Crystal record: NaLiAs2F12 (R-3m)

The starting structure is that of NaPF6 (Fm-3m), with half of the Na replaced by Li and P replaced by As in one ordered arrangement.

Method
VASP relaxed the cell in PBE, with PBE PAW potentials (Li_sv, F, Na_pv, As), a 520 eV cutoff, Gaussian smearing of 0.02 eV. That geometry also served for the hybrid HSE06@PBE (GPAW). A copy was also relaxed with the machine-learned potential PET-MAD-S 1.6.

Computing times, on virtual CPUs of a shared server
Method | k-points | One run
PBE (VASP) | 5×5×5 | not given
r2SCAN (VASP) | 5×5×5 | not given
HSE06@PBE (GPAW) | 3×3×3 | 7.4 min on 4 CPUs
PET-MAD-S 1.6 | n/a | under 1 s on 1 CPU
One run is the wall time to compute the 16-atom cell from scratch, at fixed geometry with those k-points, plus any analysis of its bands, orbitals and charges, which differs between methods.

A machine-learned potential finds that this structure, once disturbed, distorts and gains at least 8 meV per atom.

Structure
The crystal is trigonal (R-3m). Its primitive cell in extended XYZ format, in Å:
16
Lattice="-5.5482 0 0 2.7741 -4.8049 0 2.7741 1.6016 9.318" pbc="T T T"
Li 0 0 0
F 0 -1.753 1.148
F -1.256 -3.929 1.148
F 0 -1.451 8.17
F -1.256 0.725 8.17
F 1.256 -3.929 1.148
F 1.256 0.725 8.17
F 2.774 -3.365 6.126
F -1.247 -0.72 6.126
F -2.774 0.162 3.192
F -1.247 -2.483 3.192
F 1.247 -0.72 6.126
F 1.247 -2.483 3.192
Na 2.774 -1.602 4.659
As 0 0 7.153
As 0 -3.203 2.165

Properties
Property | Method and value
Band gap (eV) | PBE gives 4.83, HSE06@PBE gives 7.26
Formation energy (eV/atom) | PBE gives −2.360, PET-MAD-S 1.6 gives −2.582
Volume per atom (Å³) | PBE gives 15.53, PET-MAD-S 1.6 gives 14.57
Harmonic-mean electron mass (m_e) | PBE gives 1.021

In PBE the gap is direct; the valence edge is mainly F p; the conduction edge is mainly F p and As s.

Stability
At 0 K, PET-MAD-S 1.6 finds it unstable, with imaginary vibration at the zone centre (down to 54i cm⁻¹).